Relaxed structures: ZrMoSi4C6

In ZrMoSi4C6, one Zr atom in 4 was replaced by Sc, Nb or Hf. All runs used one cell of 48 atoms, in which the atoms and the lattice relaxed.

ZrMoSi4C6 (Pmm2), relaxed in r2SCAN+rVV10:
{"group": "Pmm2", "cell": {"a": 3.155, "b": 3.179, "c": 13.925}, "sites": [["C", "1b", 0, 0.5, 0.3499], ["C", "1b", 0, 0.5, 0.6778], ["C", "1b", 0, 0.5, 0.9838], ["C", "1c", 0.5, 0, 0.1364], ["C", "1c", 0.5, 0, 0.5249], ["C", "1c", 0.5, 0, 0.8309], ["Mo", "1a", 0, 0, 0.431], ["Si", "1a", 0, 0, 0.062], ["Si", "1a", 0, 0, 0.7548], ["Si", "1d", 0.5, 0.5, 0.6001], ["Si", "1d", 0.5, 0.5, 0.9078], ["Zr", "1d", 0.5, 0.5, 0.2407]]}

ZrMoSi4C6 (Pmm2), relaxed in HSE06:
{"group": "Pmm2", "cell": {"a": 3.154, "b": 3.176, "c": 13.871}, "sites": [["C", "1a", 0, 0, 0.3506], ["C", "1a", 0, 0, 0.6773], ["C", "1a", 0, 0, 0.9841], ["C", "1d", 0.5, 0.5, 0.1373], ["C", "1d", 0.5, 0.5, 0.5234], ["C", "1d", 0.5, 0.5, 0.8308], ["Mo", "1b", 0, 0.5, 0.4309], ["Si", "1b", 0, 0.5, 0.0624], ["Si", "1b", 0, 0.5, 0.7546], ["Si", "1c", 0.5, 0, 0.5993], ["Si", "1c", 0.5, 0, 0.9079], ["Zr", "1c", 0.5, 0, 0.2414]]}

Sc substituting for Zr in ZrMoSi4C6 (Pmm2), 1 in 4, relaxed in r2SCAN:
{"group": "Fmm2", "cell": {"a": 6.347, "b": 12.621, "c": 27.94}, "sites": [["C", "8b", 0.25, 0.25, 0.1375], ["C", "8b", 0.25, 0.25, 0.2904], ["C", "8b", 0.25, 0.25, 0.4433], ["C", "8c", 0, 0.1243, 0.0505], ["C", "8c", 0, 0.1249, 0.2139], ["C", "8c", 0, 0.1249, 0.714], ["C", "8c", 0, 0.1252, 0.8668], ["C", "8c", 0, 0.1252, 0.5491], ["C", "8c", 0, 0.1253, 0.3668], ["C", "8d", 0.2499, 0, 0.6372], ["C", "8d", 0.25, 0, 0.2905], ["C", "8d", 0.25, 0, 0.9431], ["Mo", "16e", 0.2489, 0.1254, 0.5905], ["Sc", "4a", 0, 0, 0.9953], ["Si", "4a", 0, 0, 0.1751], ["Si", "4a", 0, 0, 0.3291], ["Si", "4a", 0, 0, 0.6752], ["Si", "4a", 0, 0, 0.8291], ["Si", "8c", 0, 0.2499, 0.6754], ["Si", "8c", 0, 0.25, 0.329], ["Si", "16e", 0.2499, 0.1249, 0.2526], ["Si", "16e", 0.2499, 0.1241, 0.9061], ["Zr", "4a", 0, 0, 0.4935], ["Zr", "8c", 0, 0.2478, 0.9953]]}

Sc substituting for Zr in ZrMoSi4C6 (Pmm2), 1 in 4, relaxed in PBEsol:
{"group": "Fmm2", "cell": {"a": 6.329, "b": 12.58, "c": 27.892}, "sites": [["C", "8b", 0.25, 0.25, 0.0563], ["C", "8b", 0.25, 0.25, 0.2096], ["C", "8b", 0.25, 0.25, 0.3629], ["C", "8c", 0, 0.1243, 0.9495], ["C", "8c", 0, 0.1248, 0.7863], ["C", "8c", 0, 0.1248, 0.2862], ["C", "8c", 0, 0.1252, 0.133], ["C", "8c", 0, 0.1252, 0.451], ["C", "8c", 0, 0.1253, 0.6329], ["C", "8d", 0.2497, 0, 0.0564], ["C", "8d", 0.2499, 0, 0.3633], ["C", "8d", 0.2499, 0, 0.7095], ["Mo", "16e", 0.2488, 0.1255, 0.4096], ["Sc", "4a", 0, 0, 0.0044], ["Si", "4a", 0, 0, 0.1708], ["Si", "4a", 0, 0, 0.3251], ["Si", "4a", 0, 0, 0.6708], ["Si", "4a", 0, 0, 0.8253], ["Si", "8c", 0, 0.2499, 0.3249], ["Si", "8c", 0, 0.25, 0.6709], ["Si", "16e", 0.2499, 0.1249, 0.7475], ["Si", "16e", 0.2499, 0.1241, 0.0936], ["Zr", "4a", 0, 0, 0.5061], ["Zr", "8c", 0, 0.2478, 0.0045]]}

Sc substituting for Zr in ZrMoSi4C6 (Pmm2), 1 in 4, relaxed in r2SCAN+rVV10:
{"group": "Fmm2", "cell": {"a": 6.338, "b": 12.602, "c": 27.908}, "sites": [["C", "8b", 0.25, 0.25, 0.1375], ["C", "8b", 0.25, 0.25, 0.2904], ["C", "8b", 0.25, 0.25, 0.4433], ["C", "8c", 0, 0.1242, 0.0505], ["C", "8c", 0, 0.1249, 0.2139], ["C", "8c", 0, 0.1249, 0.714], ["C", "8c", 0, 0.1251, 0.8669], ["C", "8c", 0, 0.1253, 0.3669], ["C", "8c", 0, 0.1253, 0.549], ["C", "8d", 0.2498, 0, 0.6372], ["C", "8d", 0.2498, 0, 0.9431], ["C", "8d", 0.2499, 0, 0.2905], ["Mo", "16e", 0.2489, 0.1254, 0.5905], ["Sc", "4a", 0, 0, 0.9953], ["Si", "4a", 0, 0, 0.1751], ["Si", "4a", 0, 0, 0.3291], ["Si", "4a", 0, 0, 0.6752], ["Si", "4a", 0, 0, 0.8291], ["Si", "8c", 0, 0.2499, 0.6754], ["Si", "8c", 0, 0.25, 0.329], ["Si", "16e", 0.2499, 0.1241, 0.9061], ["Si", "16e", 0.2499, 0.1249, 0.2526], ["Zr", "4a", 0, 0, 0.4936], ["Zr", "8c", 0, 0.2477, 0.9953]]}

Sc substituting for Zr in ZrMoSi4C6 (Pmm2), 1 in 4, relaxed in HSE06:
{"group": "Fmm2", "cell": {"a": 6.33, "b": 12.601, "c": 27.815}, "sites": [["C", "8b", 0.25, 0.25, 0.0563], ["C", "8b", 0.25, 0.25, 0.2097], ["C", "8b", 0.25, 0.25, 0.363], ["C", "8c", 0, 0.1243, 0.9491], ["C", "8c", 0, 0.1248, 0.2863], ["C", "8c", 0, 0.1248, 0.7864], ["C", "8c", 0, 0.1251, 0.4507], ["C", "8c", 0, 0.1252, 0.133], ["C", "8c", 0, 0.1253, 0.633], ["C", "8d", 0.2498, 0, 0.5566], ["C", "8d", 0.25, 0, 0.3635], ["C", "8d", 0.25, 0, 0.7095], ["Mo", "16e", 0.2487, 0.1256, 0.4095], ["Sc", "4a", 0, 0, 0.0045], ["Si", "4a", 0, 0, 0.1708], ["Si", "4a", 0, 0, 0.3252], ["Si", "4a", 0, 0, 0.6708], ["Si", "4a", 0, 0, 0.8253], ["Si", "8c", 0, 0.2499, 0.3248], ["Si", "8c", 0, 0.25, 0.1709], ["Si", "16e", 0.2499, 0.1249, 0.7475], ["Si", "16e", 0.2499, 0.1241, 0.5937], ["Zr", "4a", 0, 0, 0.5063], ["Zr", "8c", 0, 0.248, 0.0044]]}

Nb substituting for Zr in ZrMoSi4C6 (Pmm2), 1 in 4, relaxed in r2SCAN:
{"group": "Fmm2", "cell": {"a": 6.363, "b": 12.599, "c": 27.814}, "sites": [["C", "8b", 0.25, 0.25, 0.137], ["C", "8b", 0.25, 0.25, 0.2907], ["C", "8b", 0.25, 0.25, 0.4435], ["C", "8c", 0, 0.1141, 0.052], ["C", "8c", 0, 0.1244, 0.3676], ["C", "8c", 0, 0.1247, 0.8671], ["C", "8c", 0, 0.1251, 0.2137], ["C", "8c", 0, 0.1252, 0.7139], ["C", "8c", 0, 0.1296, 0.5471], ["C", "8d", 0.241, 0, 0.9445], ["C", "8d", 0.248, 0, 0.6374], ["C", "8d", 0.2497, 0, 0.2905], ["Mo", "16e", 0.2464, 0.1247, 0.5896], ["Nb", "4a", 0, 0, 0.9939], ["Si", "4a", 0, 0, 0.1746], ["Si", "4a", 0, 0, 0.329], ["Si", "4a", 0, 0, 0.6751], ["Si", "4a", 0, 0, 0.8288], ["Si", "8c", 0, 0.2499, 0.6747], ["Si", "8c", 0, 0.2499, 0.3291], ["Si", "16e", 0.2486, 0.1258, 0.9064], ["Si", "16e", 0.25, 0.1251, 0.7523], ["Zr", "4a", 0, 0, 0.4966], ["Zr", "8c", 0, 0.238, 0.9956]]}

Nb substituting for Zr in ZrMoSi4C6 (Pmm2), 1 in 4, relaxed in PBEsol:
{"group": "Fmm2", "cell": {"a": 6.345, "b": 12.563, "c": 27.751}, "sites": [["C", "8b", 0.25, 0.25, 0.0561], ["C", "8b", 0.25, 0.25, 0.2092], ["C", "8b", 0.25, 0.25, 0.3635], ["C", "8c", 0, 0.1135, 0.9484], ["C", "8c", 0, 0.1243, 0.6321], ["C", "8c", 0, 0.1245, 0.1327], ["C", "8c", 0, 0.1251, 0.7866], ["C", "8c", 0, 0.1252, 0.2863], ["C", "8c", 0, 0.1306, 0.4529], ["C", "8d", 0.2409, 0, 0.0549], ["C", "8d", 0.2479, 0, 0.3632], ["C", "8d", 0.2497, 0, 0.7095], ["Mo", "16e", 0.2464, 0.1247, 0.4104], ["Nb", "4a", 0, 0, 0.0055], ["Si", "4a", 0, 0, 0.1712], ["Si", "4a", 0, 0, 0.3253], ["Si", "4a", 0, 0, 0.6709], ["Si", "4a", 0, 0, 0.8258], ["Si", "8c", 0, 0.2499, 0.3257], ["Si", "8c", 0, 0.2499, 0.6707], ["Si", "16e", 0.2487, 0.1256, 0.0933], ["Si", "16e", 0.25, 0.1251, 0.7479], ["Zr", "4a", 0, 0, 0.503], ["Zr", "8c", 0, 0.2378, 0.0042]]}

Nb substituting for Zr in ZrMoSi4C6 (Pmm2), 1 in 4, relaxed in r2SCAN+rVV10:
{"group": "Fmm2", "cell": {"a": 6.354, "b": 12.581, "c": 27.786}, "sites": [["C", "8b", 0.25, 0.25, 0.0565], ["C", "8b", 0.25, 0.25, 0.2093], ["C", "8b", 0.25, 0.25, 0.363], ["C", "8c", 0, 0.1139, 0.9478], ["C", "8c", 0, 0.1244, 0.6324], ["C", "8c", 0, 0.1246, 0.1329], ["C", "8c", 0, 0.1251, 0.7863], ["C", "8c", 0, 0.1253, 0.2861], ["C", "8c", 0, 0.1301, 0.4531], ["C", "8d", 0.241, 0, 0.0555], ["C", "8d", 0.2479, 0, 0.3626], ["C", "8d", 0.2497, 0, 0.7095], ["Mo", "16e", 0.246, 0.1246, 0.4104], ["Nb", "4a", 0, 0, 0.006], ["Si", "4a", 0, 0, 0.1712], ["Si", "4a", 0, 0, 0.3249], ["Si", "4a", 0, 0, 0.671], ["Si", "4a", 0, 0, 0.8254], ["Si", "8c", 0, 0.2499, 0.3254], ["Si", "8c", 0, 0.2499, 0.6708], ["Si", "16e", 0.2487, 0.1258, 0.0936], ["Si", "16e", 0.25, 0.1251, 0.7478], ["Zr", "4a", 0, 0, 0.5034], ["Zr", "8c", 0, 0.2374, 0.0044]]}

Nb substituting for Zr in ZrMoSi4C6 (Pmm2), 1 in 4, relaxed in HSE06:
{"group": "Fmm2", "cell": {"a": 6.351, "b": 12.579, "c": 27.661}, "sites": [["C", "8b", 0.25, 0.25, 0.056], ["C", "8b", 0.25, 0.25, 0.2093], ["C", "8b", 0.25, 0.25, 0.364], ["C", "8c", 0, 0.1145, 0.947], ["C", "8c", 0, 0.1243, 0.6321], ["C", "8c", 0, 0.1246, 0.1328], ["C", "8c", 0, 0.1253, 0.7867], ["C", "8c", 0, 0.1254, 0.2863], ["C", "8c", 0, 0.1297, 0.453], ["C", "8d", 0.2397, 0, 0.0549], ["C", "8d", 0.2476, 0, 0.3631], ["C", "8d", 0.2496, 0, 0.7096], ["Mo", "16e", 0.2454, 0.1239, 0.4105], ["Nb", "4a", 0, 0, 0.0056], ["Si", "4a", 0, 0, 0.1712], ["Si", "4a", 0, 0, 0.3251], ["Si", "4a", 0, 0, 0.6709], ["Si", "4a", 0, 0, 0.8258], ["Si", "8c", 0, 0.2497, 0.326], ["Si", "8c", 0, 0.2498, 0.6708], ["Si", "16e", 0.2483, 0.1258, 0.0933], ["Si", "16e", 0.25, 0.1252, 0.7479], ["Zr", "4a", 0, 0, 0.5032], ["Zr", "8c", 0, 0.2376, 0.0041]]}

Hf substituting for Zr in ZrMoSi4C6 (Pmm2), 1 in 4, relaxed in r2SCAN:
{"group": "Fmm2", "cell": {"a": 6.364, "b": 12.637, "c": 27.847}, "sites": [["C", "8b", 0.25, 0.25, 0.0569], ["C", "8b", 0.25, 0.25, 0.2094], ["C", "8b", 0.25, 0.25, 0.3628], ["C", "8c", 0, 0.124, 0.9513], ["C", "8c", 0, 0.1247, 0.6329], ["C", "8c", 0, 0.1248, 0.133], ["C", "8c", 0, 0.1251, 0.2862], ["C", "8c", 0, 0.1251, 0.7861], ["C", "8c", 0, 0.1257, 0.4495], ["C", "8d", 0.2491, 0, 0.0561], ["C", "8d", 0.2498, 0, 0.8627], ["C", "8d", 0.25, 0, 0.2096], ["Hf", "4a", 0, 0, 0.0049], ["Mo", "16e", 0.2482, 0.1248, 0.9097], ["Si", "4a", 0, 0, 0.1711], ["Si", "4a", 0, 0, 0.325], ["Si", "4a", 0, 0, 0.6711], ["Si", "4a", 0, 0, 0.825], ["Si", "8c", 0, 0.25, 0.6709], ["Si", "8c", 0, 0.25, 0.8251], ["Si", "16e", 0.2499, 0.1247, 0.0938], ["Si", "16e", 0.25, 0.1251, 0.2476], ["Zr", "4a", 0, 0, 0.5039], ["Zr", "8c", 0, 0.2495, 0.5048]]}

Hf substituting for Zr in ZrMoSi4C6 (Pmm2), 1 in 4, relaxed in PBEsol:
{"group": "Fmm2", "cell": {"a": 6.346, "b": 12.595, "c": 27.804}, "sites": [["C", "8b", 0.25, 0.25, 0.1368], ["C", "8b", 0.25, 0.25, 0.2906], ["C", "8b", 0.25, 0.25, 0.4435], ["C", "8c", 0, 0.1241, 0.0487], ["C", "8c", 0, 0.1247, 0.3672], ["C", "8c", 0, 0.1248, 0.8672], ["C", "8c", 0, 0.1251, 0.7136], ["C", "8c", 0, 0.1251, 0.2137], ["C", "8c", 0, 0.1257, 0.5505], ["C", "8d", 0.2496, 0, 0.9442], ["C", "8d", 0.2498, 0, 0.1369], ["C", "8d", 0.25, 0, 0.7904], ["Hf", "4a", 0, 0, 0.9953], ["Mo", "16e", 0.2481, 0.1248, 0.0902], ["Si", "4a", 0, 0, 0.1748], ["Si", "4a", 0, 0, 0.3289], ["Si", "4a", 0, 0, 0.6747], ["Si", "4a", 0, 0, 0.829], ["Si", "8c", 0, 0.25, 0.1746], ["Si", "8c", 0, 0.25, 0.3291], ["Si", "16e", 0.25, 0.1247, 0.9064], ["Si", "16e", 0.25, 0.1251, 0.7523], ["Zr", "4a", 0, 0, 0.4963], ["Zr", "8c", 0, 0.2494, 0.4954]]}

Hf substituting for Zr in ZrMoSi4C6 (Pmm2), 1 in 4, relaxed in r2SCAN+rVV10:
{"group": "Fmm2", "cell": {"a": 6.355, "b": 12.618, "c": 27.816}, "sites": [["C", "8b", 0.25, 0.25, 0.0569], ["C", "8b", 0.25, 0.25, 0.2094], ["C", "8b", 0.25, 0.25, 0.3628], ["C", "8c", 0, 0.124, 0.9513], ["C", "8c", 0, 0.1247, 0.6329], ["C", "8c", 0, 0.1248, 0.133], ["C", "8c", 0, 0.1251, 0.2862], ["C", "8c", 0, 0.1251, 0.7861], ["C", "8c", 0, 0.1258, 0.4495], ["C", "8d", 0.2492, 0, 0.0561], ["C", "8d", 0.2498, 0, 0.8626], ["C", "8d", 0.25, 0, 0.2096], ["Hf", "4a", 0, 0, 0.0049], ["Mo", "16e", 0.2481, 0.1247, 0.9097], ["Si", "4a", 0, 0, 0.1711], ["Si", "4a", 0, 0, 0.325], ["Si", "4a", 0, 0, 0.6711], ["Si", "4a", 0, 0, 0.8249], ["Si", "8c", 0, 0.25, 0.6709], ["Si", "8c", 0, 0.25, 0.8251], ["Si", "16e", 0.2499, 0.1247, 0.0938], ["Si", "16e", 0.25, 0.1251, 0.2476], ["Zr", "4a", 0, 0, 0.5038], ["Zr", "8c", 0, 0.2495, 0.5048]]}
